Relaxed structures: Y3Zn2Si4

Films of Y3Zn2Si4 were cut with (001), (010) or (110) faces. Each has the bulk's composition, and bare surfaces. Indices refer to the conventional cell of the ordered crystal (C2/m). The in-plane lattice was held at the bulk's, and all atoms relaxed.

Y3Zn2Si4 (C2/m), relaxed in r2SCAN+D3(BJ):
{"group": "C2/m", "cell": {"a": 10.625, "b": 4.05, "c": 8.009, "beta": 100.72}, "sites": [["Si", "4i", 0.059, 0, 0.3913], ["Si", "4i", 0.2188, 0.5, 0.0533], ["Y", "2a", 0, 0, 0], ["Y", "4i", 0.1656, 0.5, 0.6704], ["Zn", "4i", 0.1104, 0.5, 0.2793]]}

The (001) surface of Y3Zn2Si4 (C2/m), 15.7 Å film, relaxed in r2SCAN:
18
Lattice="4.0712 0 0 -2.0356 5.3488 0 0 0 26.964" pbc="T T F"
Si 0 1.536 6.484
Y 0 4.822 6.946
Zn 2.036 2.439 7.225
Si 2.036 3.954 9.07
Y 0 1.699 9.545
Si 0 4.779 9.944
Zn 2.036 0.916 11.744
Y 2.036 3.951 12.133
Si 0 1.643 12.62
Si 0 3.233 14.345
Y 2.036 0.926 14.831
Zn 2.036 3.96 15.22
Si 0 0.097 17.02
Y 0 3.177 17.419
Si 2.036 0.923 17.894
Zn 2.036 2.438 19.739
Y 0 0.055 20.018
Si 0 3.341 20.48

The (001) surface of Y3Zn2Si4 (C2/m), 15.7 Å film, relaxed in PBEsol:
18
Lattice="4.0523 0 0 -2.0261 5.2713 0 0 0 26.964" pbc="T T F"
Si 0 1.37 6.565
Y 0 4.621 7.024
Zn 2.026 2.296 7.274
Si 2.026 3.806 9.111
Y 0 1.593 9.59
Si 0 4.635 9.989
Zn 2.026 0.86 11.766
Y 2.026 3.855 12.143
Si 0 1.594 12.633
Si 0 3.211 14.331
Y 2.026 0.951 14.821
Zn 2.026 3.946 15.198
Si 0 0.171 16.975
Y 0 3.212 17.374
Si 2.026 1 17.853
Zn 2.026 2.509 19.69
Y 0 0.185 19.94
Si 0 3.436 20.399

The (001) surface of Y3Zn2Si4 (C2/m), 15.7 Å film, relaxed in r2SCAN+D3(BJ):
18
Lattice="4.0507 0 0 -2.0253 5.313 0 0 0 26.964" pbc="T T F"
Si 0 1.501 6.503
Y 0 4.758 6.966
Zn 2.025 2.395 7.259
Si 2.025 3.907 9.092
Y 0 1.67 9.564
Si 0 4.732 9.963
Zn 2.025 0.899 11.754
Y 2.025 3.917 12.141
Si 0 1.628 12.624
Si 0 3.215 14.34
Y 2.025 0.927 14.823
Zn 2.025 3.945 15.21
Si 0 0.112 17.001
Y 0 3.174 17.4
Si 2.025 0.937 17.872
Zn 2.025 2.449 19.705
Y 0 0.086 19.998
Si 0 3.343 20.461

The (010) surface of Y3Zn2Si4 (C2/m), 8.1 Å film, relaxed in r2SCAN:
36
Lattice="8.0492 0.0723 0 -2.0351 10.5028 0 0 0 19.0789" pbc="T T F"
Zn 1.992 1.18 6.246
Zn 4.022 9.395 6.246
Si -0.158 2.33 6.444
Si 3.99 4.632 6.42
Si 2.024 5.943 6.42
Si 6.172 8.245 6.444
Y -1.018 5.251 6.546
Y 5.021 1.797 6.579
Y 0.993 8.778 6.579
Y 0 0 8.477
Si 3.009 0.615 8.476
Si 7.037 3.027 8.529
Y 1.976 3.553 8.478
Zn 4.975 4.159 8.522
Zn 1.039 6.417 8.522
Y 4.038 7.022 8.478
Si -1.022 7.548 8.529
Si 3.005 9.96 8.476
Si -0.005 2.297 10.549
Si 6.019 8.279 10.549
Zn 2.057 1.165 10.556
Y 5.056 1.771 10.601
Si 4.023 4.708 10.603
Y -1.018 5.251 10.602
Si 1.991 5.867 10.603
Y 0.959 8.804 10.601
Zn 3.957 9.41 10.556
Y 0 0 12.533
Y 2.01 3.527 12.5
Y 4.004 7.048 12.5
Si 7.189 2.993 12.635
Si -1.175 7.582 12.635
Si 3.042 0.692 12.659
Si 2.972 9.883 12.659
Zn 5.039 4.144 12.833
Zn 0.975 6.431 12.833

The (010) surface of Y3Zn2Si4 (C2/m), 8.1 Å film, relaxed in PBEsol:
36
Lattice="7.991 0.0002 0 -2.1129 10.3286 0 0 0 19.0789" pbc="T T F"
Zn 1.988 1.169 6.264
Zn 3.89 9.16 6.264
Si -0.164 2.298 6.445
Si 3.921 4.504 6.414
Si 1.957 5.825 6.414
Si 6.042 8.031 6.445
Y 4.979 1.709 6.603
Y -1.056 5.164 6.552
Y 0.899 8.619 6.603
Y 0 0 8.479
Si 2.982 0.583 8.496
Si 6.964 2.909 8.53
Y 1.927 3.467 8.495
Zn 4.901 4.035 8.514
Zn 0.977 6.294 8.514
Y 3.951 6.861 8.495
Si -1.086 7.419 8.53
Si 2.896 9.746 8.496
Si -0.029 2.255 10.549
Si 5.907 8.074 10.549
Zn 2.033 1.13 10.564
Y 5.007 1.697 10.584
Si 3.952 4.582 10.583
Y -1.056 5.164 10.6
Si 1.926 5.747 10.583
Y 0.871 8.632 10.584
Zn 3.845 9.199 10.564
Y 0 0 12.526
Y 1.956 3.455 12.476
Y 3.922 6.874 12.476
Si 7.099 2.867 12.634
Si -1.221 7.462 12.634
Si 3.013 0.66 12.665
Si 2.865 9.668 12.665
Zn 4.946 3.996 12.815
Zn 0.932 6.333 12.815

The (010) surface of Y3Zn2Si4 (C2/m), 8.1 Å film, relaxed in r2SCAN+D3(BJ):
36
Lattice="8.0101 0.0544 0 -2.0479 10.4269 0 0 0 19.0789" pbc="T T F"
Zn 1.985 1.168 6.242
Zn 3.978 9.313 6.242
Si -0.159 2.31 6.448
Si 3.961 4.584 6.417
Si 2.002 5.897 6.417
Si 6.121 8.172 6.448
Y -1.024 5.213 6.537
Y 4.991 1.765 6.574
Y 0.971 8.716 6.574
Y 0 0 8.481
Si 2.993 0.609 8.484
Si 6.997 2.988 8.53
Y 1.958 3.519 8.482
Zn 4.941 4.115 8.518
Zn 1.021 6.367 8.518
Y 4.004 6.963 8.482
Si -1.035 7.493 8.53
Si 2.969 9.872 8.484
Si -0.011 2.28 10.549
Si 5.973 8.201 10.549
Zn 2.045 1.153 10.561
Y 5.028 1.749 10.597
Si 3.993 4.659 10.595
Y -1.024 5.213 10.598
Si 1.969 5.823 10.595
Y 0.934 8.732 10.597
Zn 3.917 9.328 10.561
Y 0 0 12.542
Y 1.995 3.503 12.505
Y 3.967 6.979 12.505
Si 7.145 2.958 12.631
Si -1.183 7.523 12.631
Si 3.026 0.684 12.662
Si 2.937 9.798 12.662
Zn 5.002 4.1 12.837
Zn 0.961 6.382 12.837

The (110) surface of Y3Zn2Si4 (C2/m), 11.3 Å film, relaxed in r2SCAN:
27
Lattice="8.0492 0.0673 0 -1.0176 5.6321 0 0 0 23.4812" pbc="T T F"
Zn 4.932 5.006 6.51
Si 7.208 4.339 6.863
Y 1.957 4.961 6.88
Si 3.011 2.182 7.582
Y 0.06 1.559 7.98
Si 5.045 1.059 8.098
Si 0.019 4.433 9.042
Y 5.079 3.926 9.232
Zn 2.054 3.325 9.43
Zn 6.029 1.251 10.234
Y 3.038 0.685 10.453
Si 0.019 0.138 10.692
Si 3.061 3.621 11.508
Y 0.025 3.011 11.741
Si 5.038 2.467 11.973
Si 1.049 0.251 12.789
Y 5.061 5.403 13.028
Zn 2.07 4.837 13.247
Zn 6.045 2.763 14.051
Y 3.02 2.162 14.249
Si 0.031 1.588 14.439
Si 3.054 5.029 15.384
Y -0.01 4.462 15.501
Si 5.088 3.906 15.899
Y 6.142 1.128 16.601
Si 0.891 1.75 16.619
Zn 3.167 1.082 16.971

The (110) surface of Y3Zn2Si4 (C2/m), 11.3 Å film, relaxed in PBEsol:
27
Lattice="7.991 0.0002 0 -1.0564 5.5475 0 0 0 23.4812" pbc="T T F"
Zn 4.768 4.722 6.588
Si 7.073 4.141 6.885
Y 1.839 4.854 6.91
Si 2.974 2.149 7.564
Y 0.031 1.487 8.005
Si 4.982 0.975 8.098
Si -0.044 4.328 9.055
Y 5.009 3.8 9.296
Zn 2.001 3.242 9.432
Zn 5.959 1.153 10.239
Y 2.992 0.647 10.458
Si 0.01 0.13 10.698
Si 3.003 3.536 11.51
Y 0 2.961 11.741
Si 4.988 2.385 11.971
Si 1.047 0.244 12.783
Y 4.999 5.275 13.023
Zn 2.032 4.769 13.242
Zn 5.99 2.68 14.049
Y 2.982 2.121 14.186
Si 0.044 1.594 14.426
Si 3.009 4.946 15.383
Y -0.031 4.435 15.476
Si 5.017 3.772 15.917
Y 6.152 1.068 16.571
Si 0.918 1.781 16.596
Zn 3.223 1.2 16.894

The (110) surface of Y3Zn2Si4 (C2/m), 11.3 Å film, relaxed in r2SCAN+D3(BJ):
27
Lattice="8.0101 0.0507 0 -1.0239 5.593 0 0 0 23.4812" pbc="T T F"
Zn 4.877 4.928 6.525
Si 7.15 4.272 6.872
Y 1.923 4.917 6.88
Si 2.996 2.165 7.586
Y 0.049 1.535 7.987
Si 5.015 1.032 8.109
Si 0.003 4.393 9.047
Y 5.045 3.884 9.25
Zn 2.034 3.294 9.434
Zn 5.994 1.223 10.242
Y 3.018 0.672 10.457
Si 0.018 0.134 10.696
Si 3.037 3.587 11.508
Y 0.019 2.988 11.741
Si 5.011 2.44 11.973
Si 1.044 0.25 12.786
Y 5.03 5.356 13.024
Zn 2.053 4.804 13.24
Zn 6.013 2.734 14.048
Y 3.002 2.143 14.231
Si 0.035 1.584 14.434
Si 3.033 4.996 15.372
Y -0.012 4.442 15.494
Si 5.052 3.862 15.895
Y 6.125 1.111 16.601
Si 0.898 1.755 16.609
Zn 3.171 1.1 16.957
